Relaxed structures: CoAu3Sn4

In CoAu3Sn4, every Sn atom was replaced by Al, In or Ta. Each began in the structure of CoAu3Sn4, and the atoms and the lattice relaxed within its symmetry.

CoAu3Sn4 (P-3m1), relaxed in LDA (our DFT code):
{"group": "P-3m1", "cell": {"a": 4.121, "c": 10.917}, "sites": [["Au", "1a", 0, 0, 0], ["Au", "2c", 0, 0, 0.2648], ["Co", "1b", 0, 0, 0.5], ["Sn", "2d", "1/3", "2/3", 0.4038], ["Sn", "2d", "1/3", "2/3", 0.8682]]}

CoAu3Sn4 (P-3m1), relaxed in HSE12s+SOC (our DFT code) (doubtful: the run may have ended in a false, metastable or unconverged electronic or spin state):
{"group": "P-3m1", "cell": {"a": 4.275, "c": 10.885}, "sites": [["Au", "1a", 0, 0, 0], ["Au", "2c", 0, 0, 0.259], ["Co", "1b", 0, 0, 0.5], ["Sn", "2d", "1/3", "2/3", 0.3879], ["Sn", "2d", "1/3", "2/3", 0.8704]]}

CoAu3Al4 (P-3m1), relaxed in PBEsol (VASP):
{"group": "P-3m1", "cell": {"a": 3.859, "c": 10.475}, "sites": [["Al", "2d", "1/3", "2/3", 0.4073], ["Al", "2d", "1/3", "2/3", 0.8671], ["Au", "1a", 0, 0, 0], ["Au", "2c", 0, 0, 0.2618], ["Co", "1b", 0, 0, 0.5]]}

CoAu3Al4 (P-3m1), relaxed in LDA (our DFT code):
{"group": "P-3m1", "cell": {"a": 3.825, "c": 10.399}, "sites": [["Al", "2d", "1/3", "2/3", 0.4079], ["Al", "2d", "1/3", "2/3", 0.8667], ["Au", "1a", 0, 0, 0], ["Au", "2c", 0, 0, 0.2619], ["Co", "1b", 0, 0, 0.5]]}

CoAu3Al4 (P-3m1), relaxed in HSE06 (our DFT code):
{"group": "P-3m1", "cell": {"a": 3.845, "c": 10.633}, "sites": [["Al", "2d", "1/3", "2/3", 0.4088], ["Al", "2d", "1/3", "2/3", 0.8663], ["Au", "1a", 0, 0, 0], ["Au", "2c", 0, 0, 0.2613], ["Co", "1b", 0, 0, 0.5]]}

CoAu3Al4 (P-3m1), relaxed in HSE12s+SOC (our DFT code):
{"group": "P-3m1", "cell": {"a": 3.83, "c": 10.631}, "sites": [["Al", "2d", "1/3", "2/3", 0.4062], ["Al", "2d", "1/3", "2/3", 0.8666], ["Au", "1a", 0, 0, 0], ["Au", "2c", 0, 0, 0.2607], ["Co", "1b", 0, 0, 0.5]]}

CoAu3In4 (P-3m1), relaxed in PBEsol (VASP):
{"group": "P-3m1", "cell": {"a": 4.226, "c": 10.627}, "sites": [["Au", "1a", 0, 0, 0], ["Au", "2c", 0, 0, 0.2627], ["Co", "1b", 0, 0, 0.5], ["In", "2d", "1/3", "2/3", 0.4024], ["In", "2d", "1/3", "2/3", 0.8681]]}

CoAu3In4 (P-3m1), relaxed in LDA (our DFT code):
{"group": "P-3m1", "cell": {"a": 4.172, "c": 10.551}, "sites": [["Au", "1a", 0, 0, 0], ["Au", "2c", 0, 0, 0.2628], ["Co", "1b", 0, 0, 0.5], ["In", "2d", "1/3", "2/3", 0.4024], ["In", "2d", "1/3", "2/3", 0.868]]}

CoAu3In4 (P-3m1), relaxed in HSE06 (our DFT code):
{"group": "P-3m1", "cell": {"a": 4.239, "c": 10.809}, "sites": [["Au", "1a", 0, 0, 0], ["Au", "2c", 0, 0, 0.2628], ["Co", "1b", 0, 0, 0.5], ["In", "2d", "1/3", "2/3", 0.4036], ["In", "2d", "1/3", "2/3", 0.8683]]}

CoAu3In4 (P-3m1), relaxed in HSE12s+SOC (our DFT code) (doubtful: the run may have ended in a false, metastable or unconverged electronic or spin state):
{"group": "P-3m1", "cell": {"a": 4.267, "c": 10.887}, "sites": [["Au", "1a", 0, 0, 0], ["Au", "2c", 0, 0, 0.2572], ["Co", "1b", 0, 0, 0.5], ["In", "2d", "1/3", "2/3", 0.3873], ["In", "2d", "1/3", "2/3", 0.8717]]}

CoAu3Ta4 (P-3m1), unstable to distortion according to a learned potential, relaxed in PBEsol (VASP):
{"group": "P-3m1", "cell": {"a": 3.812, "c": 11.827}, "sites": [["Au", "1a", 0, 0, 0], ["Au", "2c", 0, 0, 0.2651], ["Co", "1b", 0, 0, 0.5], ["Ta", "2d", "1/3", "2/3", 0.4116], ["Ta", "2d", "1/3", "2/3", 0.8763]]}

CoAu3Ta4 (P-3m1), unstable to distortion according to a learned potential, relaxed in LDA (our DFT code):
{"group": "P-3m1", "cell": {"a": 3.78, "c": 11.766}, "sites": [["Au", "1a", 0, 0, 0], ["Au", "2c", 0, 0, 0.2656], ["Co", "1b", 0, 0, 0.5], ["Ta", "2d", "1/3", "2/3", 0.4113], ["Ta", "2d", "1/3", "2/3", 0.8754]]}

CoAu3Ta4 (P-3m1), unstable to distortion according to a learned potential, relaxed in HSE06 (our DFT code):
{"group": "P-3m1", "cell": {"a": 3.821, "c": 11.996}, "sites": [["Au", "1a", 0, 0, 0], ["Au", "2c", 0, 0, 0.2639], ["Co", "1b", 0, 0, 0.5], ["Ta", "2d", "1/3", "2/3", 0.4142], ["Ta", "2d", "1/3", "2/3", 0.8794]]}

CoAu3Ta4 (P-3m1), unstable to distortion according to a learned potential, relaxed in HSE12s+SOC (our DFT code):
{"group": "P-3m1", "cell": {"a": 3.827, "c": 11.882}, "sites": [["Au", "1a", 0, 0, 0], ["Au", "2c", 0, 0, 0.2642], ["Co", "1b", 0, 0, 0.5], ["Ta", "2d", "1/3", "2/3", 0.4139], ["Ta", "2d", "1/3", "2/3", 0.8784]]}

CoAu3Al4 (P-3m1), held on the lattice of CoAu3Sn4, relaxed in r2SCAN (our DFT code):
{"group": "P-3m1", "cell": {"a": 4.179, "c": 11.116}, "sites": [["Al", "2d", "1/3", "2/3", 0.4258], ["Al", "2d", "1/3", "2/3", 0.8634], ["Au", "1a", 0, 0, 0], ["Au", "2c", 0, 0, 0.263], ["Co", "1b", 0, 0, 0.5]]}

CoAu3Al4 (P-3m1), held on the lattice of CoAu3Sn4, relaxed in PBEsol (VASP):
{"group": "P-3m1", "cell": {"a": 4.16, "c": 11.008}, "sites": [["Al", "2d", "1/3", "2/3", 0.4173], ["Al", "2d", "1/3", "2/3", 0.865], ["Au", "1a", 0, 0, 0], ["Au", "2c", 0, 0, 0.263], ["Co", "1b", 0, 0, 0.5]]}

CoAu3Al4 (P-3m1), held on the lattice of CoAu3Sn4, relaxed in LDA (our DFT code):
{"group": "P-3m1", "cell": {"a": 4.121, "c": 10.918}, "sites": [["Al", "2d", "1/3", "2/3", 0.4169], ["Al", "2d", "1/3", "2/3", 0.8646], ["Au", "1a", 0, 0, 0], ["Au", "2c", 0, 0, 0.263], ["Co", "1b", 0, 0, 0.5]]}

CoAu3Al4 (P-3m1), held on the lattice of CoAu3Sn4, relaxed in HSE06 (our DFT code):
{"group": "P-3m1", "cell": {"a": 4.154, "c": 11.177}, "sites": [["Al", "2d", "1/3", "2/3", 0.4214], ["Al", "2d", "1/3", "2/3", 0.8626], ["Au", "1a", 0, 0, 0], ["Au", "2c", 0, 0, 0.2628], ["Co", "1b", 0, 0, 0.5]]}

CoAu3Al4 (P-3m1), held on the lattice of CoAu3Sn4, relaxed in HSE12s+SOC (our DFT code) (doubtful: the run may have ended in a false, metastable or unconverged electronic or spin state):
{"group": "P-3m1", "cell": {"a": 4.275, "c": 10.885}, "sites": [["Al", "2d", "1/3", "2/3", 0.3722], ["Al", "2d", "1/3", "2/3", 0.8778], ["Au", "1a", 0, 0, 0], ["Au", "2c", 0, 0, 0.256], ["Co", "1b", 0, 0, 0.5]]}
